Relaxed structures: Cd5S3Se2

One point defect at a time was put into Cd5S3Se2: S vacancy (site 2 of 2); Se-on-S antisite (site 2 of 2); S interstitial. The perfect cell has 30 atoms. Its lattice was held, and the atoms relaxed.

Cd5S3Se2 (C2), relaxed in HSE06:
{"group": "C2", "cell": {"a": 13.38, "b": 5.989, "c": 9.463, "beta": 134.96}, "sites": [["Cd", "2a", 0, 0.0189, 0], ["Cd", "4c", 0.0917, 0.4997, 0.7899], ["Cd", "4c", 0.1966, 0.991, 0.5917], ["S", "2b", 0, 0.7498, 0.5], ["S", "4c", 0.1028, 0.2499, 0.3044], ["Se", "4c", 0.2003, 0.75, 0.1024]]}

A neutral S vacancy (site 2 of 2) in Cd5S3Se2 (C2), 30-atom cell, relaxed in HSE06:
29
Lattice="-6.6942 0 -6.6885 -6.6975 0 6.6918 -0.0016 8.9833 6.6902" pbc="T T T"
Cd -6.692 0.047 -6.6
Cd -8.637 0.226 -2.666
Se -6.2 1.429 -2.075
S -2.049 1.467 -0.703
S -8.807 4.362 -0.709
Cd -6.725 3.036 -0.03
S -11.296 1.42 0.654
S -4.746 4.541 0.669
Cd -2.62 3.271 0.899
Cd -9.455 5.882 1.273
Se -7.19 1.422 2.04
Se -7.521 7.534 2.114
Cd -11.957 2.915 2.623
Cd -5.382 6.036 2.717
Cd -4.877 0.221 2.918
S -10.04 4.449 3.354
S -3.378 7.488 3.387
Cd -8.033 2.987 3.992
Cd -1.449 5.972 4.106
Se -5.891 4.388 4.739
Cd -3.864 2.548 5.106
Cd -10.681 5.972 5.343
Cd -4.092 8.948 5.384
S -8.712 7.471 6.017
Cd -6.604 6.157 6.679
S -4.629 7.581 7.474
Cd -9.327 8.887 8.061
Se -7.339 4.519 8.694
Se -6.036 7.507 11.391

A neutral S vacancy (site 2 of 2) in Cd5S3Se2 (C2), 30-atom cell, relaxed in PBEsol:
29
Lattice="-6.625 0 -6.6186 -6.6289 0 6.6225 -0.0019 8.8902 6.6205" pbc="T T T"
Cd -6.62 0.047 -6.524
Cd -8.577 0.241 -2.644
Se -6.154 1.406 -2.064
S -2.031 1.442 -0.697
S -8.736 4.301 -0.71
Cd -6.663 3.007 -0.032
S -11.166 1.406 0.635
S -4.714 4.503 0.667
Cd -2.604 3.237 0.888
Cd -9.366 5.814 1.249
Se -7.097 1.402 2.027
Se -7.46 7.461 2.104
Cd -11.829 2.88 2.587
Cd -5.336 5.976 2.701
Cd -4.787 0.252 2.91
S -9.936 4.404 3.32
S -3.345 7.414 3.355
Cd -7.948 2.959 3.958
Cd -1.436 5.909 4.07
Se -5.812 4.33 4.704
Cd -3.811 2.475 5.003
Cd -10.568 5.909 5.293
Cd -4.06 8.852 5.335
S -8.615 7.401 5.944
Cd -6.529 6.099 6.611
S -4.583 7.518 7.421
Cd -9.221 8.794 7.979
Se -7.26 4.475 8.605
Se -5.972 7.438 11.264

A neutral S vacancy (site 2 of 2) in Cd5S3Se2 (C2), 30-atom cell, relaxed in r2SCAN:
29
Lattice="-6.6841 0 -6.6794 -6.6867 0 6.682 -0.0013 8.9687 6.6807" pbc="T T T"
Cd -6.679 0.046 -6.585
Cd -8.647 0.242 -2.671
Se -6.202 1.422 -2.08
S -2.05 1.458 -0.699
S -8.807 4.343 -0.714
Cd -6.72 3.03 -0.032
S -11.266 1.418 0.641
S -4.75 4.54 0.673
Cd -2.622 3.271 0.894
Cd -9.447 5.865 1.264
Se -7.164 1.415 2.042
Se -7.521 7.523 2.118
Cd -11.935 2.905 2.611
Cd -5.383 6.029 2.724
Cd -4.834 0.25 2.93
S -10.023 4.44 3.352
S -3.375 7.478 3.385
Cd -8.015 2.982 3.991
Cd -1.447 5.964 4.107
Se -5.868 4.372 4.744
Cd -3.846 2.507 5.054
Cd -10.665 5.964 5.337
Cd -4.095 8.932 5.382
S -8.693 7.463 5.999
Cd -6.588 6.151 6.671
S -4.623 7.578 7.482
Cd -9.301 8.872 8.051
Se -7.327 4.513 8.684
Se -6.025 7.503 11.368

A neutral S vacancy (site 2 of 2) in Cd5S3Se2 (C2), 30-atom cell, relaxed in r2SCAN+D3(BJ):
29
Lattice="-6.6507 0 -6.6443 -6.6527 0 6.6463 -0.001 8.9224 6.6453" pbc="T T T"
Cd -6.639 0.047 -6.552
Cd -8.598 0.25 -2.672
Se -6.174 1.415 -2.074
S -2.045 1.445 -0.685
S -8.772 4.317 -0.717
Cd -6.691 3.018 -0.031
S -11.2 1.418 0.621
S -4.732 4.517 0.677
Cd -2.627 3.226 0.931
Cd -9.406 5.829 1.253
Se -7.124 1.408 2.036
Se -7.487 7.484 2.103
Cd -11.871 2.889 2.587
Cd -5.363 5.998 2.717
Cd -4.793 0.271 2.91
S -9.972 4.415 3.336
S -3.358 7.442 3.364
Cd -7.976 2.965 3.981
Cd -1.434 5.94 4.089
Se -5.833 4.344 4.728
Cd -3.819 2.486 4.991
Cd -10.61 5.932 5.313
Cd -4.079 8.882 5.354
S -8.644 7.43 5.956
Cd -6.558 6.118 6.64
S -4.604 7.544 7.452
Cd -9.25 8.828 8.004
Se -7.294 4.485 8.643
Se -5.986 7.473 11.297

A neutral Se-on-S antisite (site 2 of 2) in Cd5S3Se2 (C2), 30-atom cell, relaxed in HSE06:
30
Lattice="-6.6942 0 -6.6885 -6.6975 0 6.6918 -0.0016 8.9833 6.6902" pbc="T T T"
Se -5.985 1.496 -1.974
S -2.021 1.497 -0.688
S -8.73 4.504 -0.637
Cd -6.696 3.111 0.002
S -4.661 4.504 0.641
S -11.371 1.497 0.691
Cd -2.71 2.985 1.257
Cd -9.424 5.948 1.346
Se -7.407 1.496 1.977
Se -7.361 7.477 1.993
Cd -5.275 5.976 2.628
Cd -11.989 2.994 2.657
Se -3.349 1.498 3.346
S -10.045 4.494 3.348
S -3.349 7.48 3.346
Cd -8.1 2.994 4.038
Cd -1.422 5.976 4.064
Cd -8.038 8.936 4.086
Se -6.025 4.502 4.692
Cd -10.665 5.948 5.349
Cd -3.987 2.985 5.435
Cd -3.945 8.926 5.366
S -8.738 7.473 6.047
Cd -6.698 0.114 6.692
Cd -6.698 6.098 6.692
S -4.657 7.473 7.336
Cd -9.45 8.926 8.018
Se -7.37 4.502 8.691
Cd -5.357 8.936 9.298
Se -6.034 7.477 11.391

A neutral Se-on-S antisite (site 2 of 2) in Cd5S3Se2 (C2), 30-atom cell, relaxed in PBEsol:
30
Lattice="-6.625 0 -6.6186 -6.6289 0 6.6225 -0.0019 8.8902 6.6205" pbc="T T T"
Se -5.922 1.481 -1.949
S -2.001 1.481 -0.682
S -8.643 4.458 -0.63
Cd -6.627 3.086 0.002
S -4.611 4.458 0.633
S -11.253 1.481 0.686
Cd -2.682 2.953 1.241
Cd -9.328 5.885 1.334
Se -7.332 1.481 1.953
Se -7.284 7.399 1.971
Cd -11.865 2.962 2.631
Cd -5.218 5.913 2.599
Se -3.314 1.483 3.311
S -9.941 4.447 3.313
S -3.314 7.403 3.311
Cd -8.018 2.962 3.996
Cd -1.411 5.913 4.023
Cd -7.954 8.842 4.046
Se -5.964 4.456 4.645
Cd -10.555 5.885 5.292
Cd -3.902 8.831 5.311
Cd -3.947 2.953 5.381
S -8.651 7.395 5.985
Cd -6.629 0.118 6.622
Cd -6.629 6.041 6.622
S -4.607 7.395 7.26
Cd -9.356 8.831 7.934
Se -7.294 4.456 8.6
Cd -5.304 8.842 9.199
Se -5.974 7.399 11.274

A neutral Se-on-S antisite (site 2 of 2) in Cd5S3Se2 (C2), 30-atom cell, relaxed in r2SCAN:
30
Lattice="-6.6841 0 -6.6794 -6.6867 0 6.682 -0.0013 8.9687 6.6807" pbc="T T T"
Se -5.973 1.494 -1.968
S -2.018 1.495 -0.688
S -8.719 4.497 -0.636
Cd -6.685 3.11 0.001
S -4.652 4.497 0.638
S -11.353 1.495 0.691
Cd -2.706 2.979 1.255
Cd -9.409 5.939 1.346
Se -7.398 1.494 1.971
Se -7.349 7.465 1.99
Cd -5.266 5.965 2.623
Cd -11.971 2.989 2.654
Se -3.343 1.495 3.341
S -10.029 4.486 3.342
S -3.343 7.467 3.341
Cd -8.086 2.989 4.031
Cd -1.421 5.965 4.059
Cd -8.022 8.922 4.081
Se -6.015 4.496 4.686
Cd -10.648 5.939 5.339
Cd -3.981 2.979 5.427
Cd -3.935 8.909 5.358
S -8.726 7.46 6.038
Cd -6.687 0.115 6.682
Cd -6.687 6.092 6.682
S -4.648 7.46 7.326
Cd -9.438 8.909 8.006
Se -7.358 4.496 8.678
Cd -5.351 8.922 9.283
Se -6.025 7.465 11.374

A neutral Se-on-S antisite (site 2 of 2) in Cd5S3Se2 (C2), 30-atom cell, relaxed in r2SCAN+D3(BJ):
30
Lattice="-6.6507 0 -6.6443 -6.6527 0 6.6463 -0.001 8.9224 6.6453" pbc="T T T"
Se -5.943 1.486 -1.956
S -2.008 1.487 -0.685
S -8.676 4.474 -0.633
Cd -6.652 3.097 0.001
S -4.628 4.474 0.635
S -11.296 1.487 0.687
Cd -2.692 2.964 1.247
Cd -9.362 5.908 1.34
Se -7.361 1.486 1.958
Se -7.311 7.426 1.978
Cd -11.911 2.974 2.64
Cd -5.239 5.933 2.608
Se -3.326 1.487 3.323
S -9.978 4.462 3.324
S -3.326 7.429 3.323
Cd -8.045 2.974 4.008
Cd -1.414 5.933 4.038
Cd -7.981 8.876 4.06
Se -5.985 4.472 4.662
Cd -10.594 5.908 5.309
Cd -3.914 8.863 5.329
Cd -3.961 2.964 5.399
S -8.683 7.422 6.006
Cd -6.653 0.116 6.646
Cd -6.653 6.062 6.646
S -4.623 7.422 7.287
Cd -9.391 8.863 7.963
Se -7.32 4.472 8.631
Cd -5.324 8.876 9.233
Se -5.994 7.426 11.314

A neutral S interstitial in Cd5S3Se2 (C2), 30-atom cell, relaxed in HSE06:
31
Lattice="-6.6942 0 -6.6885 -6.6975 0 6.6918 -0.0016 8.9833 6.6902" pbc="T T T"
Se -6.011 1.408 -2.023
S -8.684 4.403 -0.65
S -2.163 1.287 -0.641
Cd -6.64 3.031 -0.034
S -4.584 4.393 0.569
S -11.322 1.343 0.734
Cd -2.679 2.845 1.281
Cd -9.383 5.807 1.366
Se -7.368 7.442 1.901
Se -7.301 1.421 1.958
Cd -5.097 6.063 2.347
Cd -12.033 2.919 2.579
S -3.26 1.391 3.292
S -10.063 4.335 3.323
S -3.259 7.417 3.377
Cd -8.229 2.696 4.041
Cd -8.053 8.853 4.021
Cd -1.349 5.895 4.079
Se -6.636 5.258 4.301
Cd -10.599 5.857 5.282
Cd -3.715 2.689 5.397
S -6.106 3.398 5.424
Cd -4.075 8.747 5.392
S -8.837 7.522 6.051
Cd -6.696 0.098 6.626
Cd -6.79 6.216 6.801
S -4.643 7.354 7.424
Cd -9.384 8.889 8.097
Se -7.405 4.451 8.675
Cd -5.234 8.913 9.359
Se -5.978 7.41 11.387

A neutral S interstitial in Cd5S3Se2 (C2), 30-atom cell, relaxed in PBEsol:
31
Lattice="-6.625 0 -6.6186 -6.6289 0 6.6225 -0.0019 8.8902 6.6205" pbc="T T T"
Se -5.963 1.387 -1.995
S -2.141 1.269 -0.635
S -8.611 4.348 -0.641
Cd -6.577 3.013 -0.033
S -4.52 4.333 0.542
S -11.204 1.348 0.725
Cd -2.654 2.793 1.281
Cd -9.284 5.733 1.358
Se -7.285 7.357 1.879
Se -7.205 1.43 1.958
Cd -4.981 6.013 2.285
Cd -11.926 2.89 2.566
S -3.243 1.35 3.259
S -9.967 4.281 3.29
S -3.205 7.369 3.344
Cd -8.116 2.702 4.026
Cd -7.977 8.736 3.993
Se -6.617 5.237 4.131
Cd -1.34 5.841 4.064
Cd -10.477 5.797 5.22
Cd -3.711 2.669 5.313
Cd -4.047 8.654 5.341
S -6.056 3.459 5.462
S -8.73 7.424 6.009
Cd -6.619 0.118 6.558
Cd -6.706 6.075 6.695
S -4.602 7.241 7.33
Cd -9.266 8.824 8.009
Se -7.354 4.4 8.616
Cd -5.192 8.782 9.241
Se -5.912 7.332 11.285

A neutral S interstitial in Cd5S3Se2 (C2), 30-atom cell, relaxed in r2SCAN:
31
Lattice="-6.6841 0 -6.6794 -6.6867 0 6.682 -0.0013 8.9687 6.6807" pbc="T T T"
Se -6.015 1.402 -2.017
S -2.167 1.295 -0.649
S -8.674 4.389 -0.64
Cd -6.626 3.033 -0.032
S -4.565 4.383 0.553
S -11.288 1.333 0.745
Cd -2.682 2.827 1.29
Cd -9.373 5.794 1.366
Se -7.358 7.437 1.874
Se -7.27 1.448 1.981
Cd -5.068 6.078 2.305
Cd -12.037 2.909 2.572
S -3.26 1.363 3.286
S -10.077 4.331 3.313
S -3.248 7.416 3.377
Cd -8.037 8.811 4.018
Cd -8.209 2.742 4.054
Cd -1.353 5.893 4.102
Se -6.636 5.232 4.22
Cd -10.581 5.857 5.267
Cd -3.7 2.665 5.384
Cd -4.082 8.735 5.385
S -6.067 3.442 5.485
S -8.814 7.5 6.057
Cd -6.679 0.133 6.6
Cd -6.782 6.14 6.768
S -4.652 7.315 7.393
Cd -9.33 8.886 8.1
Se -7.42 4.441 8.694
Cd -5.231 8.874 9.326
Se -5.97 7.405 11.376

A neutral S interstitial in Cd5S3Se2 (C2), 30-atom cell, relaxed in r2SCAN+D3(BJ):
31
Lattice="-6.6507 0 -6.6443 -6.6527 0 6.6463 -0.001 8.9224 6.6453" pbc="T T T"
Se -5.996 1.391 -2.001
S -2.157 1.295 -0.653
S -8.638 4.362 -0.629
Cd -6.593 3.024 -0.028
S -4.533 4.353 0.539
S -11.223 1.329 0.742
Cd -2.675 2.797 1.295
Cd -9.326 5.766 1.362
Se -7.318 7.404 1.848
Se -7.22 1.456 1.988
Cd -5.017 6.063 2.263
Cd -11.993 2.887 2.562
S -3.251 1.335 3.274
S -10.046 4.312 3.29
S -3.225 7.39 3.36
Cd -8.171 2.758 4.037
Cd -7.994 8.742 4
Se -6.619 5.209 4.13
Cd -1.351 5.872 4.106
Cd -10.519 5.831 5.237
Cd -3.689 2.65 5.346
Cd -4.068 8.693 5.355
S -6.031 3.485 5.491
S -8.747 7.442 6.039
Cd -6.64 0.154 6.554
Cd -6.738 6.046 6.729
S -4.635 7.26 7.339
Cd -9.259 8.851 8.056
Se -7.406 4.409 8.681
Cd -5.21 8.807 9.263
Se -5.935 7.368 11.322
